Relaxed structures: In2Al3N5

One point defect at a time was put into In2Al3N5: N vacancy (site 3 of 3); Al-on-In antisite; O interstitial. The perfect cell has 50 atoms. Its lattice was held, and the atoms relaxed.

A neutral N vacancy (site 3 of 3) in In2Al3N5 (I-4m2), 50-atom cell, relaxed in r2SCAN:
49
Lattice="3.2539 6.5077 0 6.5077 -3.2539 0 4.8808 1.6269 -11.6049" pbc="T T T"
Al 6.561 3.247 -11.581
Al 9.762 3.254 -11.568
Al 12.962 3.261 -11.581
N 11.479 0.022 -10.552
N 8.156 3.175 -10.572
N 11.368 3.333 -10.572
N 8.044 6.485 -10.552
In 8.133 1.429 -9.288
In 11.391 5.079 -9.288
In 4.881 1.627 -9.175
In 11.385 1.694 -9.185
In 8.138 4.814 -9.185
N 9.74 -1.621 -7.831
N 6.53 1.621 -7.831
N 9.741 1.625 -7.837
N 6.508 4.881 -7.817
N 9.782 4.883 -7.837
Al 6.51 -0.003 -6.83
Al 9.76 0.003 -6.83
Al 6.515 3.246 -6.836
Al 9.762 3.254 -6.847
Al 6.501 6.515 -6.836
N 4.878 0.005 -5.808
N 8.135 0 -5.798
N 4.883 3.249 -5.808
N 11.385 3.249 -5.808
N 8.138 3.259 -5.808
Al 8.136 -1.632 -4.792
Al 4.881 1.627 -4.785
Al 8.133 1.632 -4.792
Al 4.884 4.877 -4.794
Al 8.131 4.884 -4.794
N 6.507 -1.62 -3.786
N 3.253 1.611 -3.772
N 6.508 1.642 -3.772
N 9.762 1.62 -3.786
N 6.508 4.881 -3.778
In 3.261 -0.015 -2.382
In 6.524 0.01 -2.407
In 3.238 3.244 -2.407
In 6.5 3.269 -2.382
In 9.762 3.254 -2.427
N 1.626 -0.022 -0.976
N 4.89 -0.008 -0.971
N 8.135 0 -0.983
N 4.872 3.261 -0.971
N 8.136 3.276 -0.976
Al 5.131 -1.62 -0.068
Al 4.631 4.874 -0.068

A neutral N vacancy (site 3 of 3) in In2Al3N5 (I-4m2), 50-atom cell, relaxed in PBEsol:
49
Lattice="3.2592 6.5183 0 6.5183 -3.2592 0 4.8888 1.6296 -11.5629" pbc="T T T"
Al 6.568 3.252 -11.539
Al 9.778 3.259 -11.527
Al 12.987 3.266 -11.539
N 11.491 0.024 -10.508
N 8.167 3.177 -10.53
N 11.388 3.341 -10.53
N 8.064 6.495 -10.508
In 8.145 1.431 -9.256
In 11.41 5.088 -9.256
In 11.404 1.697 -9.154
In 8.151 4.821 -9.154
In 4.889 1.63 -9.143
N 9.754 -1.623 -7.81
N 6.542 1.623 -7.81
N 9.756 1.627 -7.816
N 6.518 4.889 -7.793
N 9.799 4.891 -7.816
Al 6.52 -0.003 -6.808
Al 9.775 0.003 -6.808
Al 6.526 3.251 -6.814
Al 9.778 3.259 -6.826
Al 6.511 6.526 -6.814
N 4.886 0.005 -5.788
N 8.148 0 -5.777
N 4.892 3.254 -5.788
N 8.152 3.264 -5.788
N 11.403 3.254 -5.788
Al 8.149 -1.634 -4.772
Al 4.889 1.63 -4.765
Al 8.147 1.634 -4.772
Al 4.892 4.885 -4.774
Al 8.145 4.892 -4.774
N 6.517 -1.623 -3.767
N 3.258 1.616 -3.753
N 6.519 1.643 -3.753
N 9.778 1.623 -3.767
N 6.518 4.889 -3.76
In 3.266 -0.014 -2.374
In 6.534 0.008 -2.395
In 3.244 3.251 -2.395
In 6.512 3.273 -2.374
In 9.777 3.259 -2.413
N 1.63 -0.019 -0.975
N 4.895 -0.006 -0.971
N 8.148 0 -0.981
N 4.883 3.265 -0.971
N 8.148 3.279 -0.975
Al 5.124 -1.623 -0.062
Al 4.654 4.882 -0.062

A neutral Al-on-In antisite in In2Al3N5 (I-4m2), 50-atom cell, relaxed in r2SCAN:
50
Lattice="3.2539 6.5077 0 6.5077 -3.2539 0 4.8808 1.6269 -11.6049" pbc="T T T"
N 11.389 3.254 -10.659
N 8.114 -0.017 -10.636
N 11.409 0.017 -10.636
N 8.143 3.259 -10.608
N 8.126 6.503 -10.608
In 4.886 1.637 -9.234
In 8.13 1.617 -9.234
In 11.391 1.638 -9.234
In 8.135 4.881 -9.209
In 11.386 4.869 -9.234
N 9.759 -1.631 -7.839
N 6.508 1.627 -7.832
N 9.764 1.631 -7.839
N 6.504 4.88 -7.82
N 9.765 4.882 -7.82
Al 6.504 0.007 -6.809
Al 9.762 0 -6.831
Al 6.511 3.246 -6.809
Al 9.768 3.255 -6.808
Al 6.501 6.507 -6.808
N 4.868 0.018 -5.768
N 8.14 -0.003 -5.791
N 8.148 3.236 -5.768
N 4.875 3.257 -5.791
N 11.389 3.254 -5.75
Al 8.135 4.881 -4.757
Al 8.152 -1.606 -4.728
Al 8.152 1.598 -4.73
Al 4.863 1.656 -4.73
Al 4.863 4.859 -4.728
N 6.508 -1.651 -3.761
N 6.508 1.627 -3.766
N 6.508 4.905 -3.761
N 9.761 1.469 -3.637
N 3.254 1.785 -3.637
In 3.264 0.044 -2.389
In 6.552 -0.011 -2.391
In 9.752 3.21 -2.389
Al 3.254 3.254 -2.391
In 6.463 3.265 -2.391
N 8.294 -0.001 -1.142
N 4.721 3.255 -1.142
N 1.627 0 -1.012
N 4.905 0 -1.019
N 8.11 3.254 -1.019
Al 4.861 1.645 -0.051
Al 8.155 1.609 -0.051
Al 4.881 -1.627 -0.021
Al 1.66 1.645 -0.046
Al 4.848 4.863 -0.046

A neutral Al-on-In antisite in In2Al3N5 (I-4m2), 50-atom cell, relaxed in PBEsol:
50
Lattice="3.2592 6.5183 0 6.5183 -3.2592 0 4.8888 1.6296 -11.5629" pbc="T T T"
N 8.128 -0.016 -10.594
N 11.427 0.016 -10.594
N 8.156 3.263 -10.566
N 11.407 3.259 -10.616
N 8.14 6.514 -10.566
In 4.894 1.639 -9.201
In 8.143 1.62 -9.201
In 11.409 1.641 -9.201
In 8.148 4.889 -9.176
In 11.405 4.878 -9.201
N 9.775 -1.634 -7.815
N 6.518 1.63 -7.809
N 9.78 1.634 -7.815
N 6.515 4.888 -7.797
N 9.781 4.89 -7.797
Al 6.515 0.008 -6.787
Al 9.778 0 -6.809
Al 6.522 3.252 -6.787
Al 9.784 3.261 -6.787
Al 6.512 6.517 -6.787
N 8.153 -0.003 -5.771
N 4.884 3.262 -5.771
N 4.876 0.018 -5.748
N 8.161 3.242 -5.748
N 11.407 3.259 -5.73
Al 8.167 -1.609 -4.71
Al 8.166 1.602 -4.712
Al 4.87 1.657 -4.712
Al 4.87 4.868 -4.71
Al 8.148 4.889 -4.738
N 6.519 -1.655 -3.743
N 6.518 1.63 -3.748
N 6.517 4.914 -3.743
N 9.777 1.473 -3.623
N 3.26 1.786 -3.623
In 3.269 0.045 -2.379
In 6.564 -0.011 -2.381
In 9.767 3.215 -2.379
Al 3.259 3.259 -2.381
In 6.473 3.27 -2.381
N 8.307 -0.001 -1.136
N 4.73 3.26 -1.136
N 1.63 0 -1.011
N 4.914 0.001 -1.018
N 8.122 3.259 -1.018
Al 4.889 -1.63 -0.021
Al 1.661 1.648 -0.044
Al 4.869 1.649 -0.049
Al 8.167 1.611 -0.049
Al 4.857 4.87 -0.044

A neutral O interstitial in In2Al3N5 (I-4m2), 50-atom cell, relaxed in r2SCAN:
51
Lattice="3.2539 6.5077 0 6.5077 -3.2539 0 4.8808 1.6269 -11.6049" pbc="T T T"
Al 9.767 0.134 -11.561
Al 6.502 3.102 -11.582
Al 9.772 3.264 -11.592
Al 9.763 6.448 -11.604
Al 13.015 2.906 -11.477
N 11.38 -0.053 -10.565
N 8.138 -0.024 -10.586
N 8.14 3.201 -10.578
N 11.393 3.188 -10.554
N 8.14 6.42 -10.567
In 4.868 1.562 -9.202
In 8.133 1.59 -9.181
In 11.384 1.566 -9.156
In 8.15 4.806 -9.165
In 11.406 4.849 -9.209
N 9.761 -1.641 -7.823
N 6.5 1.615 -7.826
N 9.757 1.618 -7.807
N 6.513 4.86 -7.805
N 9.781 4.871 -7.821
Al 6.515 -0.006 -6.824
Al 9.765 -0.012 -6.826
Al 6.508 3.234 -6.812
Al 9.764 3.253 -6.818
Al 6.508 6.498 -6.823
N 4.882 0.004 -5.828
N 8.149 0.01 -5.825
N 4.879 3.241 -5.814
N 8.138 3.25 -5.804
N 11.385 3.263 -5.824
Al 8.156 -1.607 -4.813
Al 4.875 1.615 -4.793
Al 8.138 1.623 -4.786
Al 4.87 4.887 -4.825
Al 8.139 4.895 -4.806
N 6.536 -1.565 -3.858
N 6.486 4.936 -3.861
N 3.257 1.631 -3.779
N 6.502 1.618 -3.804
N 9.771 1.612 -3.798
In 6.4 3.3 -2.513
In 9.873 3.304 -2.515
In 3.28 -0.01 -2.398
In 6.523 0.007 -2.39
In 3.222 3.258 -2.377
N 8.14 3.842 -1.379
O 8.13 2.322 -1.267
N 8.126 -0.236 -0.991
N 1.619 -0.102 -1.017
N 4.894 0.078 -1.009
N 4.893 3.23 -1.01

A neutral O interstitial in In2Al3N5 (I-4m2), 50-atom cell, relaxed in PBEsol:
51
Lattice="3.2592 6.5183 0 6.5183 -3.2592 0 4.8888 1.6296 -11.5629" pbc="T T T"
Al 9.789 3.261 -11.551
Al 9.778 6.454 -11.561
Al 9.783 0.117 -11.525
Al 6.513 3.101 -11.538
Al 13.036 2.899 -11.421
N 11.399 -0.058 -10.525
N 8.151 -0.03 -10.547
N 8.154 3.203 -10.539
N 11.407 3.188 -10.508
N 8.157 6.428 -10.519
In 4.878 1.562 -9.165
In 8.147 1.588 -9.151
In 11.423 4.855 -9.175
In 11.401 1.562 -9.122
In 8.164 4.809 -9.129
N 9.776 -1.641 -7.798
N 6.513 1.62 -7.801
N 9.772 1.623 -7.782
N 6.524 4.87 -7.78
N 9.798 4.882 -7.795
Al 6.526 -0.002 -6.8
Al 9.781 -0.009 -6.803
Al 6.52 3.241 -6.789
Al 9.778 3.261 -6.796
Al 6.518 6.511 -6.801
N 4.89 0.009 -5.808
N 8.163 0.016 -5.804
N 4.887 3.25 -5.792
N 8.152 3.259 -5.782
N 11.403 3.274 -5.804
Al 8.172 -1.604 -4.796
Al 4.882 1.622 -4.774
Al 8.152 1.631 -4.764
Al 4.875 4.901 -4.809
Al 8.153 4.908 -4.788
N 6.548 -1.554 -3.845
N 3.262 1.64 -3.76
N 6.512 1.629 -3.785
N 9.787 1.621 -3.778
N 6.496 4.956 -3.85
In 6.403 3.32 -2.511
In 9.896 3.324 -2.514
In 3.285 -0.003 -2.39
In 6.538 0.018 -2.38
In 3.226 3.271 -2.365
N 8.153 3.804 -1.376
O 8.141 2.305 -1.262
N 8.139 -0.241 -0.989
N 1.622 -0.107 -1.019
N 4.902 0.065 -1.011
N 4.9 3.23 -1.01
